Relaxed structures: Mn5Si

Films of Mn5Si with (10-10) faces were cut to different thicknesses. Each has the bulk's composition, and bare surfaces. The in-plane lattice was held at the bulk's, and all atoms relaxed.

The (10-10) surface of Mn5Si (P-62m), 3.7 Å film, spin-polarized, relaxed in PBEsol (doubtful):
6
Lattice="4.2352 0 0 0 4.0498 0 0 0 15.4452" pbc="T T F"
Mn 3.542 0 6.44
Mn 2.084 2.025 6.416
Si 1.425 0 7.723
Mn 0.028 2.025 7.723
Mn 3.542 0 9.005
Mn 2.084 2.025 9.029

The (10-10) surface of Mn5Si (P-62m), 7.3 Å film, spin-polarized, relaxed in PBEsol (doubtful):
12
Lattice="4.2352 0 0 0 4.0498 0 0 0 19.1131" pbc="T T F"
Mn 1.393 2.025 6.442
Mn 0.045 0 6.556
Si 2.149 0 7.685
Mn 3.448 2.025 7.753
Mn 1.399 2.025 8.883
Mn 0.036 0 8.961
Mn 2.154 0 10.152
Mn 3.517 2.025 10.23
Si 0.031 0 11.428
Mn 1.331 2.025 11.36
Mn 2.162 0 12.557
Mn 3.51 2.025 12.671

The (10-10) surface of Mn5Si (P-62m), 11.0 Å film, spin-polarized, relaxed in PBEsol (doubtful):
18
Lattice="4.2352 0 0 0 4.0498 0 0 0 22.7809" pbc="T T F"
Mn 1.348 2.025 6.437
Mn 0.013 0 6.541
Si 2.123 0 7.678
Mn 3.421 2.025 7.765
Mn 0.033 0 8.944
Mn 1.453 2.025 8.907
Mn 2.148 0 10.158
Mn 3.569 2.025 10.233
Si 0.035 0 11.39
Mn 1.398 2.025 11.39
Mn 3.569 2.025 12.548
Mn 2.148 0 12.623
Mn 0.033 0 13.837
Mn 1.453 2.025 13.874
Mn 3.421 2.025 15.016
Si 2.123 0 15.103
Mn 0.013 0 16.239
Mn 1.348 2.025 16.344

The (10-10) surface of Mn5Si (P-62m), 14.7 Å film, spin-polarized, relaxed in PBEsol (doubtful):
24
Lattice="4.2352 0 0 0 4.0498 0 0 0 26.4488" pbc="T T F"
Mn 1.344 2.025 6.437
Mn 0.005 0 6.541
Si 2.116 0 7.679
Mn 3.418 2.025 7.769
Mn 0.027 0 8.942
Mn 1.448 2.025 8.907
Mn 2.142 0 10.161
Mn 3.56 2.025 10.227
Si 0.024 0 11.393
Mn 1.385 2.025 11.38
Mn 2.138 0 12.615
Mn 3.57 2.025 12.569
Mn 0.02 0 13.834
Mn 1.453 2.025 13.879
Si 2.142 0 15.056
Mn 3.503 2.025 15.068
Mn 1.442 2.025 16.221
Mn 0.024 0 16.288
Mn 2.145 0 17.507
Mn 3.565 2.025 17.542
Mn 1.3 2.025 18.68
Si 4.234 0 18.77
Mn 2.122 0 19.908
Mn 3.461 2.025 20.012
